Relaxed structures: NbMoCN

In NbMoCN, every Nb atom was replaced by Zr, Hf or Ta. Each began in the structure of NbMoCN, and the atoms and the lattice relaxed within its symmetry.

NbMoCN (P3m1), relaxed in r2SCAN (VASP):
{"group": "P3m1", "cell": {"a": 2.947, "c": 11.457}, "sites": [["C", "1a", 0, 0, 0.8637], ["C", "1c", "2/3", "1/3", 0.1269], ["Mo", "1b", "1/3", "2/3", 0.5015], ["Mo", "1b", "1/3", "2/3", 0.7469], ["N", "1a", 0, 0, 0.6273], ["N", "1c", "2/3", "1/3", 0.3821], ["Nb", "1b", "1/3", "2/3", 0.2525], ["Nb", "1b", "1/3", "2/3", 0.9993]]}

NbMoCN (P3m1), relaxed in PBEsol (Quantum ESPRESSO):
{"group": "P3m1", "cell": {"a": 2.922, "c": 11.407}, "sites": [["C", "1a", 0, 0, 0.8635], ["C", "1c", "2/3", "1/3", 0.1274], ["Mo", "1b", "1/3", "2/3", 0.5016], ["Mo", "1b", "1/3", "2/3", 0.7463], ["N", "1a", 0, 0, 0.6269], ["N", "1c", "2/3", "1/3", 0.3821], ["Nb", "1b", "1/3", "2/3", 0.2531], ["Nb", "1b", "1/3", "2/3", 0.9991]]}

ZrMoCN (P3m1), unstable to distortion according to a learned potential, relaxed in r2SCAN (VASP):
{"group": "P3m1", "cell": {"a": 3.06, "c": 11.454}, "sites": [["C", "1a", 0, 0, 0.8575], ["C", "1c", "2/3", "1/3", 0.1248], ["Mo", "1b", "1/3", "2/3", 0.5033], ["Mo", "1b", "1/3", "2/3", 0.7443], ["N", "1a", 0, 0, 0.6269], ["N", "1c", "2/3", "1/3", 0.3903], ["Zr", "1b", "1/3", "2/3", 0.2538], ["Zr", "1b", "1/3", "2/3", 0.9992]]}

ZrMoCN (P3m1), unstable to distortion according to a learned potential, relaxed in PBEsol (Quantum ESPRESSO):
{"group": "P3m1", "cell": {"a": 3.026, "c": 11.432}, "sites": [["C", "1a", 0, 0, 0.857], ["C", "1c", "2/3", "1/3", 0.1257], ["Mo", "1b", "1/3", "2/3", 0.5032], ["Mo", "1b", "1/3", "2/3", 0.7437], ["N", "1a", 0, 0, 0.6273], ["N", "1c", "2/3", "1/3", 0.3907], ["Zr", "1b", "1/3", "2/3", 0.2537], ["Zr", "1b", "1/3", "2/3", 0.9986]]}

HfMoCN (P3m1), unstable to distortion according to a learned potential, relaxed in r2SCAN (VASP):
{"group": "P3m1", "cell": {"a": 3.041, "c": 11.352}, "sites": [["C", "1a", 0, 0, 0.8623], ["C", "1c", "2/3", "1/3", 0.1227], ["Hf", "1b", "1/3", "2/3", 0.0004], ["Hf", "1b", "1/3", "2/3", 0.2527], ["Mo", "1b", "1/3", "2/3", 0.5027], ["Mo", "1b", "1/3", "2/3", 0.7467], ["N", "1a", 0, 0, 0.6278], ["N", "1c", "2/3", "1/3", 0.3847]]}

HfMoCN (P3m1), unstable to distortion according to a learned potential, relaxed in PBEsol (Quantum ESPRESSO):
{"group": "P3m1", "cell": {"a": 3.014, "c": 11.339}, "sites": [["C", "1a", 0, 0, 0.8611], ["C", "1c", "2/3", "1/3", 0.1237], ["Hf", "1b", "1/3", "2/3", 0.2526], ["Hf", "1b", "1/3", "2/3", 0.9996], ["Mo", "1b", "1/3", "2/3", 0.5028], ["Mo", "1b", "1/3", "2/3", 0.7456], ["N", "1a", 0, 0, 0.6281], ["N", "1c", "2/3", "1/3", 0.3865]]}

TaMoCN (P3m1), relaxed in r2SCAN (VASP):
{"group": "P3m1", "cell": {"a": 2.944, "c": 11.451}, "sites": [["C", "1a", 0, 0, 0.8653], ["C", "1c", "2/3", "1/3", 0.1258], ["Mo", "1b", "1/3", "2/3", 0.5019], ["Mo", "1b", "1/3", "2/3", 0.7474], ["N", "1a", 0, 0, 0.6279], ["N", "1c", "2/3", "1/3", 0.3804], ["Ta", "1b", "1/3", "2/3", 0.2522], ["Ta", "1b", "1/3", "2/3", 0.9992]]}

TaMoCN (P3m1), relaxed in PBEsol (Quantum ESPRESSO):
{"group": "P3m1", "cell": {"a": 2.92, "c": 11.4}, "sites": [["C", "1a", 0, 0, 0.865], ["C", "1c", "2/3", "1/3", 0.1264], ["Mo", "1b", "1/3", "2/3", 0.502], ["Mo", "1b", "1/3", "2/3", 0.7468], ["N", "1a", 0, 0, 0.6275], ["N", "1c", "2/3", "1/3", 0.3805], ["Ta", "1b", "1/3", "2/3", 0.2528], ["Ta", "1b", "1/3", "2/3", 0.999]]}

HfMoCN (P3m1), held on the lattice of NbMoCN, relaxed in r2SCAN (VASP):
{"group": "P3m1", "cell": {"a": 2.947, "c": 11.457}, "sites": [["C", "1a", 0, 0, 0.8621], ["C", "1c", "2/3", "1/3", 0.124], ["Hf", "1b", "1/3", "2/3", 0.0003], ["Hf", "1b", "1/3", "2/3", 0.252], ["Mo", "1b", "1/3", "2/3", 0.5024], ["Mo", "1b", "1/3", "2/3", 0.7468], ["N", "1a", 0, 0, 0.6284], ["N", "1c", "2/3", "1/3", 0.3841]]}

HfMoCN (P3m1), held on the lattice of NbMoCN, relaxed in PBEsol (Quantum ESPRESSO):
{"group": "P3m1", "cell": {"a": 2.922, "c": 11.407}, "sites": [["C", "1a", 0, 0, 0.861], ["C", "1c", "2/3", "1/3", 0.1251], ["Hf", "1b", "1/3", "2/3", 0.2523], ["Hf", "1b", "1/3", "2/3", 0.9995], ["Mo", "1b", "1/3", "2/3", 0.5027], ["Mo", "1b", "1/3", "2/3", 0.7456], ["N", "1a", 0, 0, 0.6281], ["N", "1c", "2/3", "1/3", 0.3858]]}
